Relaxed structures: Zr5FeSb3

In Zr5FeSb3, one Sb atom in 12 was replaced by Sn, Pb or Bi. All runs used one cell of 36 atoms, in which the atoms and the lattice relaxed.

Zr5FeSb3 (P63/mcm), spin-polarized, relaxed in PBEsol:
{"group": "P6_3/mcm", "cell": {"a": 8.549, "c": 5.718}, "sites": [["Fe", "2b", 0, 0, 0], ["Sb", "6g", 0, 0.3915, 0.75], ["Zr", "4d", "1/3", "2/3", 0], ["Zr", "6g", 0, 0.2524, 0.25]]}

Zr5FeSb3 (P63/mcm), spin-polarized, relaxed in r2SCAN (doubtful):
{"group": "P6_3/mcm", "cell": {"a": 8.645, "c": 5.802}, "sites": [["Fe", "2b", 0, 0, 0], ["Sb", "6g", 0, 0.3853, 0.75], ["Zr", "4d", "1/3", "2/3", 0], ["Zr", "6g", 0, 0.2622, 0.25]]}

Sn substituting for Sb in Zr5FeSb3 (P63/mcm), 1 in 12, spin-polarized, relaxed in PBEsol:
{"group": "Amm2", "cell": {"a": 11.449, "b": 14.831, "c": 8.538}, "sites": [["Fe", "4c", 0.1245, 0, 0.001], ["Fe", "4c", 0.3827, 0, 0.9956], ["Sb", "2a", 0, 0, 0.6064], ["Sb", "4c", 0.2524, 0, 0.3956], ["Sb", "4d", 0, 0.1966, 0.1963], ["Sb", "4e", 0.5, 0.1933, 0.1942], ["Sb", "8f", 0.2498, 0.197, 0.8031], ["Sn", "2b", 0.5, 0, 0.6144], ["Zr", "2a", 0, 0, 0.2505], ["Zr", "2b", 0.5, 0, 0.2558], ["Zr", "4c", 0.2456, 0, 0.7525], ["Zr", "4d", 0, 0.1249, 0.8749], ["Zr", "4e", 0.5, 0.1313, 0.8708], ["Zr", "8f", 0.1251, 0.1666, 0.4997], ["Zr", "8f", 0.2488, 0.124, 0.1245], ["Zr", "8f", 0.3758, 0.1673, 0.5005]]}

Sn substituting for Sb in Zr5FeSb3 (P63/mcm), 1 in 12, spin-polarized, relaxed in r2SCAN (doubtful):
{"group": "Amm2", "cell": {"a": 11.616, "b": 15.0, "c": 8.633}, "sites": [["Fe", "4c", 0.1235, 0, 0.0007], ["Fe", "4c", 0.3771, 0, 0.997], ["Sb", "2a", 0, 0, 0.6148], ["Sb", "4c", 0.2516, 0, 0.3873], ["Sb", "4d", 0, 0.1926, 0.1924], ["Sb", "4e", 0.5, 0.192, 0.1926], ["Sb", "8f", 0.2498, 0.1931, 0.8068], ["Sn", "2b", 0.5, 0, 0.6177], ["Zr", "2a", 0, 0, 0.263], ["Zr", "2b", 0.5, 0, 0.2617], ["Zr", "4c", 0.2477, 0, 0.74], ["Zr", "4d", 0, 0.1315, 0.8686], ["Zr", "4e", 0.5, 0.1331, 0.8685], ["Zr", "8f", 0.1249, 0.1666, 0.4998], ["Zr", "8f", 0.25, 0.1303, 0.1305], ["Zr", "8f", 0.3752, 0.1671, 0.5001]]}

Pb substituting for Sb in Zr5FeSb3 (P63/mcm), 1 in 12, spin-polarized, relaxed in r2SCAN (doubtful):
{"group": "Amm2", "cell": {"a": 11.626, "b": 15.018, "c": 8.641}, "sites": [["Fe", "4c", 0.1242, 0, 0.0013], ["Fe", "4c", 0.3764, 0, 0.9952], ["Pb", "2b", 0.5, 0, 0.6199], ["Sb", "2a", 0, 0, 0.6133], ["Sb", "4c", 0.2513, 0, 0.3866], ["Sb", "4d", 0, 0.1928, 0.1924], ["Sb", "4e", 0.5, 0.1925, 0.194], ["Sb", "8f", 0.2497, 0.1928, 0.8068], ["Zr", "2a", 0, 0, 0.2621], ["Zr", "2b", 0.5, 0, 0.258], ["Zr", "4c", 0.2445, 0, 0.7397], ["Zr", "4d", 0, 0.1309, 0.8688], ["Zr", "4e", 0.5, 0.1345, 0.8718], ["Zr", "8f", 0.1248, 0.1668, 0.4996], ["Zr", "8f", 0.2503, 0.1306, 0.1306], ["Zr", "8f", 0.3747, 0.1679, 0.4998]]}

Bi substituting for Sb in Zr5FeSb3 (P63/mcm), 1 in 12, spin-polarized, relaxed in r2SCAN (doubtful):
{"group": "Amm2", "cell": {"a": 11.618, "b": 15.004, "c": 8.658}, "sites": [["Bi", "2b", 0.5, 0, 0.6175], ["Fe", "4c", 0.1245, 0, 0.0011], ["Fe", "4c", 0.3742, 0, 0.9973], ["Sb", "2a", 0, 0, 0.6132], ["Sb", "4c", 0.2502, 0, 0.3851], ["Sb", "4d", 0, 0.1927, 0.1922], ["Sb", "4e", 0.5, 0.1932, 0.1945], ["Sb", "8f", 0.2499, 0.1925, 0.8071], ["Zr", "2a", 0, 0, 0.2622], ["Zr", "2b", 0.5, 0, 0.2569], ["Zr", "4c", 0.2457, 0, 0.7385], ["Zr", "4d", 0, 0.1307, 0.8685], ["Zr", "4e", 0.5, 0.1334, 0.8736], ["Zr", "8f", 0.1249, 0.1669, 0.4997], ["Zr", "8f", 0.2504, 0.1311, 0.1309], ["Zr", "8f", 0.3743, 0.1679, 0.4995]]}
